Relaxed structures: CdZn4S5

In CdZn4S5, every S atom was replaced by O or Te. Each began in the structure of CdZn4S5, and the atoms and the lattice relaxed within its symmetry.

CdZn4S5 (R3m), relaxed in PBEsol+D3 (SIESTA):
{"group": "R3m", "cell": {"a": 3.83, "c": 47.344}, "sites": [["Cd", "3a", 0, 0, 0.132], ["S", "3a", 0, 0, 0.0795], ["S", "3a", 0, 0, 0.2189], ["S", "3a", 0, 0, 0.4878], ["S", "3a", 0, 0, 0.6813], ["S", "3a", 0, 0, 0.9501], ["Zn", "3a", 0, 0, 0.2678], ["Zn", "3a", 0, 0, 0.5366], ["Zn", "3a", 0, 0, 0.7302], ["Zn", "3a", 0, 0, 0.999]]}

CdZn4Te5 (R3m), relaxed in PBEsol+D3 (SIESTA):
{"group": "R3m", "cell": {"a": 4.344, "c": 53.413}, "sites": [["Cd", "3a", 0, 0, 0.1322], ["Te", "3a", 0, 0, 0.0804], ["Te", "3a", 0, 0, 0.2182], ["Te", "3a", 0, 0, 0.4865], ["Te", "3a", 0, 0, 0.6819], ["Te", "3a", 0, 0, 0.9501], ["Zn", "3a", 0, 0, 0.2675], ["Zn", "3a", 0, 0, 0.5358], ["Zn", "3a", 0, 0, 0.7314], ["Zn", "3a", 0, 0, 0.9994]]}
